Crystal record: PbSiGe6C2 (Pmm2)

This crystal was modelled from SnGe3C (Imm2; itself made from Ge by substitution) by replacing Sn by Si, then making a 2 + 2 superlattice of Si and Pb (001) planes (on the ordered crystal's own axes).

Structure relaxed by r2SCAN in the program VASP. Relaxed separately: PBEsol (VASP).

Computing times, on virtual CPUs of a shared Intel Xeon server
Method | k-points | One run
r2SCAN (VASP) | 9×6×2 | 4.4 min on 16 CPUs
PBEsol (VASP) | 9×6×2 | 4 min on 8 CPUs
One run is the wall time to compute the 20-atom cell from scratch, at fixed geometry with those k-points, plus any analysis of its bands, orbitals and charges, which differs between methods.

An atom moved by 0.8 Å as the cell relaxed, so its bonds may not be those that it was built with. A machine-learned potential finds that this structure, once disturbed, distorts and gains at least 15 meV per atom. In a related crystal, the density of states within 0.4 eV of E_F still moved on a denser k-mesh. The formation energy's elemental references include diamond-cubic C. The density of states is a broadened average over interpolated bands, and can be 20% or more from the value at the Fermi level itself.

The crystal is orthorhombic (Pmm2). Its primitive cell in POSCAR format:
PbSiGe6C2
1.0
0 3.425 0
0 0 5.218
20.8418 0 0
C Ge Pb Si
4 12 2 2
Direct
0.5 0.4801 0.69
0 0.9781 0.2386
0.5 0.4801 0.31
0 0.9781 0.7614
0.5 0.4547 0.8602
0 0.9793 0.3989
0.5 0.2981 0.3952
0 0.8323 0.8526
0.5 0.4547 0.1398
0 0.9793 0.6011
0.5 0.2981 0.6048
0 0.8323 0.1474
0.5 0.2016 0.2408
0 0.7004 0.6953
0.5 0.2016 0.7592
0 0.7004 0.3047
0 0.9332 0
0.5 0.4282 0
0.5 0.503 0.5
0 0.7862 0.5

At 0 K, the machine-learned potential SevenNet-l3i5 finds a vibration that is very soft or unstable. In r2SCAN it is unstable against its elements.

Property | Method and value
Formation energy (eV/atom) | r2SCAN gives 0.428, PBEsol gives 0.404
Volume per atom (Å³) | r2SCAN gives 18.62, PBEsol gives 18.24
Density of states within 0.4 eV of E_F (states/eV per atom) | r2SCAN gives 0.20, PBEsol gives 0.21

It has no band gap in r2SCAN.